TiV5Cr2 (I4/mmm)

This crystal was modelled from TiV5W2 (I4/mmm) by replacing W by Cr.

Method
We optimised the atoms and lattice with plane-wave r2SCAN in our DFT code, keeping the symmetry. We then ran the hybrid HSE06 (our DFT code) and RPA@r2SCAN (VASP) on the result. For comparison we relaxed it with PBEsol (our DFT code).

Computing times, on virtual CPUs of a shared AMD EPYC server
Method | k-points | One run
r2SCAN (our DFT code) | 8×8×8 | 46 s on 1 CPU
r2SCAN (VASP) | 8×8×8 | not given
PBEsol (our DFT code) | 8×8×8 | 30 s on 1 CPU
r2SCAN+rVV10 (our DFT code) | 8×8×8 | 26 s on 1 CPU
HSE06 (our DFT code) | 7×7×7 | 37 s on 6 CPUs
RPA@r2SCAN (VASP) | n/a | not given
One run is the wall time to compute the 8-atom cell from scratch, at fixed geometry with those k-points, plus any analysis of its bands, orbitals and charges, which differs between methods. The RPA's time for a cell covers about twenty starts of its program, on the primitive cell and several k-meshes, which count as one run.

The properties listed below are for a state with no moment on Cr. The RPA's numerical error is about 5 meV per atom in a crystal with a clear gap and 15 in one without, or at times three times that, so it doesn't resolve smaller differences. Its formation energies count from magnetic elements whose own energies can be 0.1 to 0.2 eV per atom off. HSE06 tends to make a metal's bands too wide and its moments too large, so a GGA is often nearer to measurement. The density of states is a broadened average over interpolated bands, and can be 20% or more from the value at the Fermi level itself. A review of the runs doubts the formation energy, volume per atom and density of states from r2SCAN (our DFT code), r2SCAN+rVV10 (our DFT code) and HSE06 (our DFT code), as a missing or small moment may come from starting with too little spin, or none.

Structure
The crystal is tetragonal, I4/mmm (No. 139), with a = 5.934 Å, c = 5.945 Å. Its sites are Ti 2a (0, 0, 0); V 2b (0, 0, 1/2), 8f (1/4, 1/4, 1/4); Cr 4c (0, 1/2, 0).

Properties
Property | Method and value
Formation energy (eV/atom) | r2SCAN gives 0.109, PBEsol gives 0.029, RPA@r2SCAN gives 0.045
Volume per atom (Å³) | r2SCAN gives 13.09, PBEsol gives 12.78
Bulk modulus (GPa) | PBEsol gives 200
Density of states at E_F (states/eV per atom) | r2SCAN gives 1.50, HSE06 gives 1.09, PBEsol gives 1.54
Shear modulus (GPa) | PBEsol gives 37
Debye temperature from elasticity (K) | PBEsol gives 343
Highest phonon at Γ (cm⁻¹) | PBEsol gives 303

It has no band gap in r2SCAN. It has none in HSE06 either.

Stability
At 0 K, PBEsol finds no imaginary vibration at the zone centre. In r2SCAN it is unstable against its elements.